SnCa3Hf4O12 (Im-3)

This crystal was derived from SnZn3Ti4O12 (Im-3) by replacing Ti by Hf, then replacing Zn by Ca.

Method
The geometry is from PBEsol (Quantum ESPRESSO, 60 Ry cutoff) under symmetry constraints. Single-point runs followed with the hybrid HSE06@PBE (GPAW). Values from the machine-learned potential SevenNet-l3i5 follow a separate relaxation.

Computing times, on virtual CPUs of a shared server
Method | k-points | One run
PBEsol (Quantum ESPRESSO) | 4×4×4 | 2.4 min on 8 CPUs
HSE06@PBE (GPAW) | 2×2×2 | not given
SevenNet-l3i5 | n/a | 1.3 s on 1 CPU
One run is the wall time to compute the 20-atom cell from scratch, at fixed geometry with those k-points, plus any analysis of its bands, orbitals and charges, which differs between methods.

A machine-learned potential finds that this structure, once disturbed, distorts and gains at least 29 meV per atom.

Structure
The crystal is cubic (Im-3). Its primitive cell in fractional coordinates:
a, b, c = 6.956, 6.956, 6.956 Å; α, β, γ = 109.47°, 109.47°, 109.47°
O 0.4954 0.2932 0.2022
O 0.5046 0.7068 0.7978
O 0.0909 0.2932 0.7978
O 0.9091 0.7068 0.2022
O 0.7068 0.7978 0.5046
O 0.2932 0.2022 0.4954
O 0.7068 0.2022 0.9091
O 0.2932 0.7978 0.0909
O 0.7978 0.0909 0.2932
O 0.2022 0.9091 0.7068
O 0.2022 0.4954 0.2932
O 0.7978 0.5046 0.7068
Hf 0.5 0.5 0.5
Hf 0.5 0 0
Hf 0 0 0.5
Hf 0 0.5 0
Ca 0 0.5 0.5
Ca 0.5 0.5 0
Ca 0.5 0 0.5
Sn 0 0 0

Properties
Band gap (eV): PBEsol gives 4.28, HSE06@PBE gives 5.50
Formation energy (eV/atom): PBEsol gives −3.238, SevenNet-l3i5 gives −3.147
Volume per atom (Å³): PBEsol gives 12.96, SevenNet-l3i5 gives 13.32
Bulk modulus (GPa): SevenNet-l3i5 gives 167

In PBEsol the gap is indirect; the valence edge is mainly O p and Sn s.

Stability
At 0 K, SevenNet-l3i5 finds it unstable, with imaginary vibration at the zone centre (down to 129i cm⁻¹).